Relaxed structures: CuInHf2O6

In CuInHf2O6, every Cu atom was replaced by Ag or Au. Each began in the structure of CuInHf2O6, and the atoms and the lattice relaxed within its symmetry.

CuInHf2O6 (P4/mmm), unstable to distortion according to a learned potential, relaxed in SCAN (VASP):
{"group": "P4/mmm", "cell": {"a": 3.985, "c": 8.108}, "sites": [["Cu", "1b", 0, 0, 0.5], ["Hf", "2h", 0.5, 0.5, 0.2486], ["In", "1a", 0, 0, 0], ["O", "1c", 0.5, 0.5, 0], ["O", "1d", 0.5, 0.5, 0.5], ["O", "4i", 0, 0.5, 0.2075]]}

AgInHf2O6 (P4/mmm), unstable to distortion according to a learned potential, relaxed in SCAN (VASP):
{"group": "P4/mmm", "cell": {"a": 4.004, "c": 8.101}, "sites": [["Ag", "1b", 0, 0, 0.5], ["Hf", "2h", 0.5, 0.5, 0.2473], ["In", "1a", 0, 0, 0], ["O", "1c", 0.5, 0.5, 0], ["O", "1d", 0.5, 0.5, 0.5], ["O", "4i", 0, 0.5, 0.2066]]}

AuInHf2O6 (P4/mmm), unstable to distortion according to a learned potential, relaxed in SCAN (VASP):
{"group": "P4/mmm", "cell": {"a": 3.983, "c": 8.156}, "sites": [["Au", "1b", 0, 0, 0.5], ["Hf", "2h", 0.5, 0.5, 0.2463], ["In", "1a", 0, 0, 0], ["O", "1c", 0.5, 0.5, 0], ["O", "1d", 0.5, 0.5, 0.5], ["O", "4i", 0, 0.5, 0.1992]]}
